Computed properties of Ti2MoCu (P4/mmm)

This crystal was built from Ti2MoAl (P4/mmm) by replacing Al by Cu.

Our DFT code relaxed the cell in r2SCAN, with our DFT code's soft PAW datasets, plane waves to 500 eV, Gaussian smearing of 0.1 eV. A copy was also relaxed with the hybrid HSE06 (our DFT code).

Computing times, on virtual CPUs of a shared AMD EPYC server
Method | k-points | One run
r2SCAN (our DFT code) | 12×12×6 | 31 s on 1 CPU
r2SCAN+SOC (our DFT code) | 12×12×6 | 57 s on 1 CPU
MS1 (VASP) | 12×12×6 | not given
HSE06 (our DFT code) | 10×10×5 | 47 s on 2 CPUs
One run is the wall time to compute the 4-atom cell from scratch, at fixed geometry with those k-points, plus any analysis of its bands, orbitals and charges, which differs between methods.

The plasma energy is the unscreened one, from the bands' slopes on the Fermi surface, which was sampled on a fine grid of its own, and not on the k-mesh. It is not the plasmon's energy, which is shifted by transitions between bands. Among metals that have been measured, Drude fits to optical data mostly come within 10% of such values for simple and noble metals. They are up to about 40% lower for transition metals and their compounds, and lower still for strongly correlated ones. The mean over directions is a root mean square. The resistivity is only the part that phonons cause in a perfect, ordered crystal, by the Boltzmann equation with harmonic phonons and no thermal expansion. In tests, half of 74 compounds measured 1.1 to 2 times r2SCAN's value, or 1.2 to 2.1 times PBEsol's, in part from their defects. A quarter measured more, carbides often several times as much, and a few about a third less than was computed. The mean over directions is the inverse of the mean conductivity, and is near a polycrystal's value. HSE06 tends to make a metal's bands too wide and its moments too large, so a GGA is often nearer to measurement.

data_Ti2MoCu
_symmetry_space_group_name_H-M 'P4/mmm'
_symmetry_Int_Tables_number 123
_cell_length_a 3.175
_cell_length_b 3.175
_cell_length_c 5.981
_cell_angle_alpha 90
_cell_angle_beta 90
_cell_angle_gamma 90
loop_
_atom_site_label
_atom_site_fract_x
_atom_site_fract_y
_atom_site_fract_z
Cu1 0.5 0.5 0.5
Ti1 0 0 0.2445
Mo1 0.5 0.5 0

At 0 K, r2SCAN finds no imaginary vibration in a supercell of 128 atoms.

Formation energy (eV/atom): r2SCAN gives −0.137, HSE06 gives −0.096
Volume per atom (Å³): r2SCAN gives 15.07, HSE06 gives 15.18
Resistivity from phonons at 300 K (mean over directions), in μΩ cm: r2SCAN gives 31.7
Drude plasma energy (mean over directions), in eV: r2SCAN gives 4.80

It has no band gap in r2SCAN. It has none in HSE06 either.